Crystal record: Y3H3I2ClBr3 (Cm)

Y3H3I2ClBr3 was modelled from AcHClBr (R3m) by replacing 66.7% of the Cl by I in an ordered pattern, then replacing Ac by Y.

Method
The geometry is from r2SCAN+D3(BJ) (590 eV cutoff) under symmetry constraints. Values from the hybrid HSE06+D3(BJ) and rVV10 follow a separate relaxation.

Computing times, on virtual CPUs of a shared Intel Xeon server
Method | k-points | One run
r2SCAN+D3(BJ) | 4×4×4 | 2.7 min on 2 CPUs
rVV10 | 4×4×4 | 2.1 min on 2 CPUs
HISS+SOC | 2×2×2 | 6.1 min on 4 CPUs
HSE06+D3(BJ) | 3×3×3 | 4.5 min on 4 CPUs
One run is the wall time to compute the 12-atom cell from scratch, at fixed geometry with those k-points, plus any analysis of its bands, orbitals and charges, which differs between methods. Semilocal runs correct the energies, forces and stresses of HSE06+D3(BJ) for a coarse k-mesh, and a single run's time leaves them out.

Spin-orbit coupling is left out of the properties listed below, though the crystal holds I. The formation energy's elemental references include the Br2 molecule and the I2 molecule. HSE06+D3(BJ): In tests on layered crystals, this functional made a layer's own lattice about 1% too small, and put the layers about 3% too close. The HSE06+D3(BJ) k-mesh is coarse, which can put its gap about 0.05 eV off.

Structure
data_Y3H3I2ClBr3
_symmetry_space_group_name_H-M 'Cm'
_symmetry_Int_Tables_number 8
_cell_length_a 6.674
_cell_length_b 11.558
_cell_length_c 7.678
_cell_angle_alpha 90
_cell_angle_beta 106.61
_cell_angle_gamma 90
loop_
_atom_site_label
_atom_site_fract_x
_atom_site_fract_y
_atom_site_fract_z
H1 0.1722 0.1683 0.0117
H2 0.6669 0 0.0107
I1 0.4077 0.1668 0.7191
Cl1 0.9289 0 0.7834
Br1 0.0894 0.3339 0.2695
Br2 0.089 0 0.2749
Y1 0.34 0.3355 0.0134
Y2 0.3334 0 0.0135

Properties
Property | Method and value
Band gap (eV) | r2SCAN+D3(BJ) gives 3.79, HSE06+D3(BJ) gives 4.26, rVV10 gives 3.24
Formation energy (eV/atom) | r2SCAN+D3(BJ) gives −1.839, HSE06+D3(BJ) gives −1.854, rVV10 gives −1.700
Volume per atom (Å³) | r2SCAN+D3(BJ) gives 23.65, HSE06+D3(BJ) gives 22.38, rVV10 gives 23.84
Bulk modulus (GPa) | rVV10 gives 29

In r2SCAN+D3(BJ) the gap is indirect; the valence edge is mainly I p, H s and Br p; the conduction edge is mainly Y d.

Stability
At 0 K, r2SCAN+D3(BJ) finds no imaginary vibration at the zone centre.